Relaxed structures: TiCoSi

A uniaxial stress strained TiCoSi along [1-100]. Positive strain is tensile. Indices refer to the conventional cell of the ordered crystal (P-62m). The atoms and the rest of the lattice relaxed, so that the only stress is the imposed one.

TiCoSi (P-62m), -2% uniaxial strain along [1-100], relaxed in PBEsol (VASP):
{"group": "Amm2", "cell": {"a": 3.71, "b": 10.109, "c": 5.978}, "sites": [["Co", "2a", 0, 0, 0.2398], ["Co", "4d", 0, 0.1208, 0.8769], ["Si", "2b", 0.5, 0, 0.999], ["Si", "4d", 0, 0.1665, 0.4999], ["Ti", "2b", 0.5, 0, 0.5651], ["Ti", "4e", 0.5, 0.2192, 0.2213]]}

TiCoSi (P-62m), -1% uniaxial strain along [1-100], relaxed in PBEsol (VASP):
{"group": "Amm2", "cell": {"a": 3.695, "b": 10.212, "c": 5.966}, "sites": [["Co", "2a", 0, 0, 0.241], ["Co", "4d", 0, 0.121, 0.8779], ["Si", "2b", 0.5, 0, 0.9995], ["Si", "4d", 0, 0.1666, 0.4999], ["Ti", "2b", 0.5, 0, 0.565], ["Ti", "4e", 0.5, 0.2184, 0.2194]]}

TiCoSi (P-62m), +1% uniaxial strain along [1-100], relaxed in PBEsol (VASP):
{"group": "Amm2", "cell": {"a": 3.666, "b": 10.419, "c": 5.946}, "sites": [["Co", "2a", 0, 0, 0.7566], ["Co", "4d", 0, 0.1213, 0.1201], ["Si", "2b", 0.5, 0, 0.9996], ["Si", "4d", 0, 0.1667, 0.4999], ["Ti", "2b", 0.5, 0, 0.4353], ["Ti", "4e", 0.5, 0.2167, 0.7843]]}

TiCoSi (P-62m), +2% uniaxial strain along [1-100], relaxed in PBEsol (VASP):
{"group": "Amm2", "cell": {"a": 3.651, "b": 10.522, "c": 5.937}, "sites": [["Co", "2a", 0, 0, 0.7554], ["Co", "4d", 0, 0.1215, 0.1192], ["Si", "2b", 0.5, 0, 0.9992], ["Si", "4d", 0, 0.1667, 0.4997], ["Ti", "2b", 0.5, 0, 0.4353], ["Ti", "4e", 0.5, 0.2158, 0.7862]]}

TiCoSi (P-62m), +2% uniaxial strain along [1-100], other dimensions held, relaxed in PBEsol (VASP):
{"group": "Amm2", "cell": {"a": 3.681, "b": 10.522, "c": 5.956}, "sites": [["Co", "2a", 0, 0, 0.7558], ["Co", "4d", 0, 0.1214, 0.1194], ["Si", "2b", 0.5, 0, 0.9993], ["Si", "4d", 0, "1/6", 0.4997], ["Ti", "2b", 0.5, 0, 0.4362], ["Ti", "4e", 0.5, 0.2165, 0.7852]]}
